Relaxed structures: Y3Pd3Ag2

Films of Y3Pd3Ag2 with (10-11) faces were cut to different thicknesses. Each has the bulk's composition, and bare surfaces. Indices refer to the conventional cell of the ordered crystal (P63/mcm). The in-plane lattice was held at the bulk's, and all atoms relaxed.

The (10-11) surface of Y3Pd3Ag2 (P63/mcm), 4.4 Å film, relaxed in PBEsol:
16
Lattice="9.9834 0 0 -3.4519 7.5503 0 0 0 17.1284" pbc="T T F"
Y 4.429 5.089 6.912
Pd 6.585 0.11 6.963
Y -1.326 4.462 7.099
Ag 1.472 5.472 7.34
Ag 6.246 2.78 7.638
Pd 0.608 2.784 7.993
Pd 3.162 3.329 8.514
Y 4.322 0.638 8.575
Y 8.74 0.77 8.553
Pd 6.449 5.629 8.615
Pd -0.98 6.174 9.135
Ag 3.365 6.179 9.49
Ag 8.139 3.487 9.789
Y 0.953 4.497 10.029
Pd 6.478 1.298 10.165
Y 5.182 3.869 10.217

The (10-11) surface of Y3Pd3Ag2 (P63/mcm), 4.4 Å film, relaxed in r2SCAN:
16
Lattice="10.1153 -0.0004 0 -3.4979 7.6509 0 0 0 17.1284" pbc="T T F"
Pd 6.691 0.105 6.924
Y 4.523 5.169 6.927
Y -1.344 4.559 7.14
Ag 1.53 5.529 7.273
Ag 6.347 2.804 7.618
Pd 0.616 2.823 7.928
Pd 3.21 3.336 8.465
Y 4.405 0.615 8.556
Y 8.831 0.811 8.572
Pd 6.528 5.741 8.663
Pd -0.994 6.255 9.2
Ag 3.39 6.273 9.511
Ag 8.208 3.548 9.855
Y 0.966 4.519 9.989
Pd 6.545 1.321 10.205
Y 5.215 3.908 10.201

The (10-11) surface of Y3Pd3Ag2 (P63/mcm), 6.6 Å film, relaxed in PBEsol:
24
Lattice="9.9834 0 0 -3.4519 7.5503 0 0 0 19.3237" pbc="T T F"
Y 4.411 5.367 6.533
Pd 6.545 0.202 6.637
Ag 1.521 5.325 7.294
Pd -0.455 3.245 7.388
Ag 6.581 2.961 7.506
Y -1.597 5.637 7.489
Pd 3.79 3.46 8.284
Y 8.547 0.728 8.53
Y 4.654 0.766 8.53
Pd 5.951 5.47 8.746
Ag 3.152 5.982 9.486
Y 1.268 3.335 9.662
Pd 0.075 5.944 9.662
Ag 8.017 3.642 9.838
Pd 6.572 1.189 10.578
Y 5.008 3.674 10.794
Y -2.457 6.644 10.794
Pd -0.477 1.509 11.04
Ag 4.606 6.622 11.818
Y 1.401 7.008 11.835
Pd 2.463 4.579 11.936
Ag -0.403 4.445 12.029
Pd 6.716 4.845 12.687
Y 7.658 2.287 12.791

The (10-11) surface of Y3Pd3Ag2 (P63/mcm), 6.6 Å film, relaxed in r2SCAN:
24
Lattice="10.1153 -0.0004 0 -3.4979 7.6509 0 0 0 19.3237" pbc="T T F"
Pd 6.638 0.231 6.547
Y 4.427 5.431 6.534
Pd -0.436 3.282 7.345
Ag 1.525 5.453 7.294
Ag 6.675 3.017 7.394
Y -1.611 5.685 7.466
Pd 3.863 3.491 8.318
Y 8.638 0.727 8.492
Y 4.772 0.78 8.52
Pd 6.048 5.526 8.703
Ag 3.231 6.033 9.535
Y 1.268 3.416 9.662
Pd 0.052 6.076 9.662
Ag 8.119 3.643 9.789
Pd 6.66 1.181 10.621
Y 5.097 3.732 10.832
Y -2.529 6.692 10.804
Pd -0.487 1.502 11.006
Ag 4.649 6.716 11.93
Y 1.434 7.077 11.858
Ag -0.442 4.553 12.029
Pd 2.483 4.617 11.979
Y 7.792 2.344 12.789
Pd 6.78 4.921 12.777

The (10-11) surface of Y3Pd3Ag2 (P63/mcm), 8.8 Å film, relaxed in PBEsol:
32
Lattice="9.9834 0 0 -3.4519 7.5503 0 0 0 21.5191" pbc="T T F"
Pd 3.388 7.218 6.745
Y 4.664 4.692 6.961
Ag 1.541 5.097 7.145
Pd -0.296 2.992 7.279
Y -1.475 5.415 7.691
Ag 6.899 2.786 7.791
Pd 3.039 2.792 7.918
Y 4.732 0.577 8.258
Y 8.789 0.539 8.51
Pd 6.146 5.484 9.163
Ag 3.114 5.865 9.282
Y 1.029 3.211 9.675
Pd 0.253 5.894 9.749
Ag 8.01 3.731 10.177
Pd 6.678 1.289 10.267
Y 4.691 3.374 10.393
Y -1.984 6.992 11.126
Pd -0.519 1.527 11.253
Ag 4.68 6.636 11.342
Pd 2.454 4.472 11.77
Y 1.678 7.155 11.845
Ag -0.407 4.502 12.237
Pd 6.544 4.882 12.356
Y 7.353 2.277 13.009
Y 1.427 2.239 13.261
Pd 3.12 0.024 13.601
Ag 9.244 0.029 13.728
Y 4.182 4.951 13.828
Pd 3.003 7.374 14.24
Ag 1.166 5.269 14.374
Y -1.957 5.674 14.558
Pd -0.681 3.148 14.774

The (10-11) surface of Y3Pd3Ag2 (P63/mcm), 8.8 Å film, relaxed in r2SCAN:
32
Lattice="10.1153 -0.0004 0 -3.4979 7.6509 0 0 0 21.5191" pbc="T T F"
Pd 3.428 7.317 6.714
Y 4.736 4.781 6.946
Ag 1.563 5.182 7.092
Pd -0.269 3.015 7.233
Ag 7.009 2.826 7.743
Y -1.477 5.445 7.677
Pd 3.093 2.863 7.892
Y 4.791 0.605 8.239
Y 8.884 0.559 8.498
Pd 6.258 5.578 9.139
Ag 3.132 5.951 9.282
Y 1.037 3.279 9.648
Pd 0.254 6.004 9.732
Ag 8.087 3.758 10.2
Pd 6.734 1.307 10.278
Y 4.757 3.441 10.386
Y -2.014 7.063 11.133
Pd -0.494 1.545 11.241
Ag 4.771 6.745 11.319
Pd 2.489 4.5 11.787
Y 1.705 7.224 11.871
Ag -0.39 4.553 12.237
Pd 6.6 4.925 12.38
Y 7.471 2.294 13.021
Y 1.449 2.248 13.28
Pd -0.35 7.64 13.628
Ag 9.347 0.026 13.776
Y 4.219 5.058 13.842
Pd 3.011 7.489 14.287
Ag 1.179 5.322 14.427
Y -1.994 5.723 14.573
Pd -0.686 3.187 14.806

The (10-11) surface of Y3Pd3Ag2 (P63/mcm), 11.0 Å film, relaxed in PBEsol:
40
Lattice="9.9834 0 0 -3.4519 7.5503 0 0 0 23.7145" pbc="T T F"
Pd 3.275 7.535 6.943
Y 4.525 4.919 7.012
Ag 1.445 5.365 7.184
Pd -0.185 3.085 7.446
Y -1.577 5.431 7.617
Ag 6.769 2.826 7.705
Pd 2.819 3.009 7.841
Y 4.431 0.753 8.261
Y 8.767 0.723 8.662
Pd 6.109 5.588 9.158
Ag 3.015 6.075 9.364
Pd 0.14 5.956 9.688
Y 1.089 3.326 9.863
Ag 8.047 3.671 10.045
Pd 6.448 1.336 10.164
Y 4.623 3.554 10.381
Y -2.117 7.1 10.915
Pd -0.41 1.687 11.523
Ag 4.601 6.824 11.451
Pd 2.463 4.792 11.857
Y 1.289 7.359 11.857
Pd 6.691 4.934 12.192
Ag -0.472 4.505 12.264
Y 7.166 2.216 12.8
Y 1.986 2.349 13.334
Pd -0.982 7.067 13.55
Ag 6.189 7.386 13.669
Y 4.471 4.872 13.851
Pd 3.102 7.31 14.026
Ag 1.132 5.214 14.35
Pd -0.524 2.555 14.556
Y -2.036 4.912 15.053
Y 4.23 0.661 15.453
Pd 3.579 3.357 15.874
Ag 1.133 0.249 16.009
Y 8.074 0.715 16.097
Pd 5.487 5.678 16.269
Ag 2.696 5.937 16.53
Y 1.018 3.316 16.703
Pd -0.142 5.972 16.772
